Relaxed structures: MoS2

The amount of P in a sheet of MoS2 was varied, by putting it in place of one S atom in cells of 36, 21 and 12 atoms. In each cell the atoms and the in-plane lattice relaxed.

P substituting for S in a sheet of MoS2, 4.17% P, spin-polarized, relaxed in PBEsol (GPAW):
36
Lattice="-5.4564 -9.4507 0 10.9127 0 0 0 0 16.1278" pbc="T T F"
S -3.624 -9.443 6.508
S -0.901 -7.876 6.509
S 4.547 -7.876 6.517
S -3.624 -6.308 6.508
S 1.819 -6.285 6.508
S -0.909 -4.725 6.507
S 4.533 -4.717 6.508
S 7.271 -3.157 6.509
S 1.815 -3.143 6.509
S 4.547 -1.575 6.507
S 9.99 -1.583 6.508
S 7.275 -0.016 6.508
Mo -2.714 -7.876 8.069
Mo 2.711 -7.876 8.066
Mo 0.002 -6.295 8.062
Mo 5.465 -6.286 8.066
Mo -2.724 -4.73 8.062
Mo 2.721 -4.713 8.069
Mo -0.006 -3.152 8.062
Mo 5.451 -3.149 8.062
Mo 2.732 -1.571 8.062
Mo 8.177 -1.588 8.069
Mo 0.009 -0.015 8.066
Mo 5.458 -0.006 8.062
S -3.623 -9.449 9.621
S -0.895 -7.876 9.621
P 4.547 -7.876 9.579
S -3.623 -6.302 9.621
S 1.813 -6.287 9.621
S -0.909 -4.725 9.619
S 4.539 -4.714 9.621
S 7.268 -3.163 9.621
S 1.811 -3.137 9.621
S 4.547 -1.575 9.619
S 9.995 -1.587 9.621
S 7.269 -0.013 9.621

P substituting for S in a sheet of MoS2, 7.14% P, spin-polarized, relaxed in PBEsol (GPAW):
21
Lattice="-2.7307 -7.883 0 8.1922 1.5766 0 0 0 16.1278" pbc="T T F"
S 1.82 -6.316 6.511
S -0.899 -4.737 6.507
S 4.551 -4.73 6.509
S 1.821 -3.14 6.507
S 4.544 -1.571 6.511
S 1.829 0.004 6.511
S 7.27 -0.006 6.507
Mo 0.006 -6.31 8.067
Mo 2.725 -4.725 8.061
Mo 0 -3.153 8.057
Mo 5.468 -3.151 8.061
Mo 2.731 -1.57 8.067
Mo -0.001 -0.007 8.061
Mo 5.456 -0.003 8.067
S 1.825 -6.308 9.621
S -0.904 -4.731 9.617
P 4.551 -4.73 9.62
S 1.818 -3.147 9.617
S 4.547 -1.579 9.621
S 1.82 0.005 9.621
S 7.278 -0.005 9.617

P substituting for S in a sheet of MoS2, 12.5% P, relaxed in PBEsol (GPAW):
12
Lattice="0 6.3184 0 -5.4719 -3.1592 0 0 0 16.1278" pbc="T T F"
S -3.64 -0.014 6.51
S -0.912 1.58 6.509
S -3.64 3.173 6.51
S -0.928 4.739 6.51
Mo -2.736 -1.58 8.071
Mo -0.002 0.004 8.056
Mo -2.731 1.58 8.056
Mo -0.002 3.155 8.056
S -3.649 0.002 9.615
P -0.912 1.58 9.64
S -3.649 3.157 9.615
S -0.91 4.739 9.615
